Relaxed structures: MgCuZn

The amount of Cd in MgCuZn was varied, by putting it in place of one Mg atom in cells of 36, 24 and 12 atoms. In each cell the atoms and the lattice relaxed.

Cd substituting for Mg in MgCuZn (Imma), 8.33% Cd, relaxed in PBEsol (VASP):
36
Lattice="0 -7.0184 -5.071 0 7.0013 -5.0471 7.4742 -3.5007 2.5236" pbc="T T T"
Zn 1.242 -1.773 -8.844
Zn 3.74 -1.773 -8.844
Cu 7.466 -3.512 -7.589
Cu 0.002 -0.013 -7.588
Zn 1.24 -5.26 -6.333
Zn 3.743 -5.26 -6.333
Mg 4.989 -2.617 -6.327
Mg 2.491 -0.902 -6.327
Zn 1.245 1.74 -6.322
Mg 0.022 4.405 -6.317
Cu 4.991 -7.012 -5.066
Cu 2.491 -3.516 -5.063
Cu 0 -0.009 -5.06
Cu 4.983 -0.009 -5.06
Cu 2.491 3.485 -5.046
Mg 2.491 -6.13 -3.815
Mg 7.468 -6.117 -3.804
Mg 0.001 -4.408 -3.798
Mg 4.982 -4.408 -3.798
Zn 1.242 -1.763 -3.809
Zn 3.741 -1.763 -3.809
Zn 6.229 -1.761 -3.795
Mg 2.491 0.881 -3.781
Mg 4.985 2.598 -3.795
Cu 4.981 -7.014 -2.541
Cu 2.491 -3.519 -2.544
Cu 4.993 0.001 -2.535
Cu 2.491 3.498 -2.524
Zn 3.738 -5.261 -1.275
Zn 6.228 -5.261 -1.271
Mg 4.96 -2.597 -1.269
Cd 2.491 -0.891 -1.266
Mg 7.472 -0.903 -1.271
Zn 6.229 1.749 -1.264
Cu 7.464 -3.5 -0.011
Zn 6.228 -1.752 1.26

Cd substituting for Mg in MgCuZn (Imma), 12.5% Cd, relaxed in PBEsol (VASP):
{"group": "Fmm2", "cell": {"a": 10.0, "b": 10.088, "c": 14.006}, "sites": [["Cd", "4a", 0, 0, 0.3116], ["Cu", "8c", 0, 0.1252, 0.6246], ["Cu", "8c", 0, 0.1257, 0.1242], ["Cu", "16e", 0.2488, 0.1254, 0.8755], ["Mg", "4a", 0, 0, 0.8108], ["Mg", "8b", 0.25, 0.25, 0.0609], ["Mg", "8c", 0, 0.2486, 0.4384], ["Mg", "8d", 0.2469, 0, 0.1902], ["Zn", "8d", 0.1249, 0, 0.9999], ["Zn", "8d", 0.1256, 0, 0.5007], ["Zn", "16e", 0.1253, 0.2486, 0.7494]]}

Cd substituting for Mg in MgCuZn (Imma), 25% Cd, relaxed in PBEsol (VASP):
12
Lattice="-4.9876 0 0 0 0 5.0058 0 7.0685 0" pbc="T T T"
Cu 0 0.013 0.007
Cu -2.494 3.517 0.008
Mg -2.494 0.882 1.251
Mg 0 2.63 1.251
Zn -3.747 5.287 1.251
Zn -1.241 5.287 1.251
Cu 0 0.013 2.496
Cu -2.494 3.517 2.495
Zn -3.747 1.778 3.754
Zn -1.241 1.778 3.754
Mg 0 4.467 3.754
Cd -2.494 6.173 3.754
